Computed properties of Mg2CdSe2S (Cmc21)

Mg2CdSe2S was modelled from CdS (P63mc) by replacing 66.7% of the S by Se in an ordered pattern, then replacing 66.7% of the Cd by Mg in an ordered pattern.

How was it computed?
r2SCAN: meta-GGA DFT (VASP), gave the structure
HSE06@PBE: hybrid DFT (GPAW), at the r2SCAN geometry
PBEsol: plane-wave DFT (VASP), relaxed for itself

Computing times, on virtual CPUs of a shared AMD EPYC server
Method | k-points | One run
r2SCAN (VASP) | 4×4×4 | not given
r2SCAN (GPAW) | 4×4×4 | 9.5 min on 8 CPUs
PBEsol (VASP) | 4×4×4 | not given
GLLB-SC (GPAW) | 4×4×4 | 5 min on 2 CPUs
HSE06@PBE (GPAW) | 2×2×2 | 2.3 min on 2 CPUs
One run is the wall time to compute the 12-atom cell from scratch, at fixed geometry with those k-points, plus any analysis of its bands, orbitals and charges, which differs between methods.

The formation energy's elemental references include the S8 molecule.

What does the calculation predict?
Band gap (eV): r2SCAN gives 2.72, HSE06@PBE gives 3.04, PBEsol gives 2.04
Formation energy (eV/atom): r2SCAN gives −1.271, PBEsol gives −1.041
Volume per atom (Å³): r2SCAN gives 25.83, PBEsol gives 25.59
Harmonic-mean electron mass (m_e): r2SCAN gives 0.219, PBEsol gives 0.182

In r2SCAN the gap is direct in this ordered cell; the valence edge is mainly Se p and S p. GLLB-SC in the program GPAW disagrees on the band gap, giving 4.00 eV.

What is known of its stability?
At 0 K, the machine-learned potential MACE-MPA-0 finds no imaginary vibration in a supercell of 24 atoms. Its r2SCAN energy of mixing from Cd3Se2S and Mg3Se2S in the Cmc21 structure is +7 meV/atom.

Where are the atoms?
The crystal is orthorhombic (Cmc21). Its primitive cell in POSCAR format:
Mg2CdSe2S
1.0
0 0 6.8054
-0.0086 7.2473 0
-6.2807 -3.6162 0
S Se Cd Mg
2 4 2 4
Direct
0.8872 0.9948 0.6614
0.3872 0.3386 0.0052
0.8721 0.3344 0.3405
0.8721 0.6739 0.0011
0.3721 0.6595 0.6656
0.3721 0.9989 0.3261
0.5103 0.0055 0.6722
0.0103 0.3278 0.9945
0.4946 0.3328 0.324
0.4946 0.6574 0.9995
0.9946 0.676 0.6672
0.9946 0.0005 0.3426